Relaxed structures: Ge2SiN4

In Ge2SiN4, every Ge atom was replaced by C, Zr, Hf or Pb. Each began in the structure of Ge2SiN4, and the atoms and the lattice relaxed within its symmetry.

C2SiN4 (I-42d), relaxed in PBEsol (VASP):
{"group": "I-42d", "cell": {"a": 5.758, "c": 5.86}, "sites": [["C", "8d", 0.1044, 0.75, 0.125], ["N", "16e", 0.0476, 0.2393, 0.3335], ["Si", "4b", 0, 0, 0.5]]}

Pb2SiN4 (I-42d), relaxed in PBEsol (VASP):
{"group": "I-42d", "cell": {"a": 7.451, "c": 6.998}, "sites": [["N", "16e", 0.0246, 0.7066, 0.8688], ["Pb", "8d", 0.1908, 0.75, 0.125], ["Si", "4b", 0, 0, 0.5]]}

Hf2SiN4 (I-42d), held on the lattice of Ge2SiN4, relaxed in PBEsol (VASP):
{"group": "I-42d", "cell": {"a": 6.731, "c": 6.613}, "sites": [["Hf", "8d", 0.1924, 0.75, 0.125], ["N", "16e", 0.0468, 0.7299, 0.8566], ["Si", "4b", 0, 0, 0.5]]}
